Computed properties of Sn2ZrTiO6 (P4mm)

This crystal was derived from Pb2ZrTiO6 (Amm2; itself made from PbTiO3 by substitution) by relaxing it anew from a structure of space group P4mm, then replacing Pb by Sn.

Method
Structure relaxed by PBEsol in our DFT code. Also run on that structure: the hybrid HSE03 (VASP). Relaxed separately: local-orbital LDA+U (SIESTA; U = 2.5 eV on Ti 3d).

Computing times, on virtual CPUs of a shared Intel Xeon (Granite Rapids) server
Method | k-points | One run
PBEsol (our DFT code) | 4×4×6 | 43 s on 1 CPU
LDA+U (SIESTA) | 4×4×6 | not given
HSE03 (VASP) | 3×3×3 | not given
One run is the wall time to compute the 10-atom cell from scratch, at fixed geometry with those k-points, plus any analysis of its bands, orbitals and charges, which differs between methods.

A machine-learned potential finds that this structure, once disturbed, distorts and gains at least 9 meV per atom. The HSE03 k-mesh misses a band edge, which was reached by a step of 0.45 eV along the PBEsol bands.

Structure
The crystal is tetragonal, P4mm (No. 99), with a = 5.544 Å, c = 4.388 Å. Its sites are O 4d (0.242, 0.242, 0.653), 1a (0, 0, 0.144), 1b (1/2, 1/2, 0.091); Ti 1a (0, 0, 0.536); Zr 1b (1/2, 1/2, 0.531); Sn 2c (0, 1/2, 0.963). Zr has 6 O at 1.93 to 2.46 Å; Ti has 5 O at 1.72 to 1.97 Å; Sn has 4 O at 2.39 Å.

Properties
Band gap (eV): PBEsol gives 1.47, HSE03 gives 2.39, LDA+U gives 1.50
Formation energy (eV/atom): PBEsol gives −2.421
Volume per atom (Å³): PBEsol gives 13.48, LDA+U gives 13.08
Harmonic-mean electron mass (m_e): PBEsol gives 0.321, LDA+U gives 0.300
Harmonic-mean hole mass (m_e): PBEsol gives 0.48, LDA+U gives 0.46

In PBEsol the gap is indirect; the valence edge is mainly O p and Sn s; the conduction edge is mainly Sn p.

Stability
At 0 K, PBEsol finds it unstable, with imaginary vibration at the zone centre (down to 65i cm⁻¹).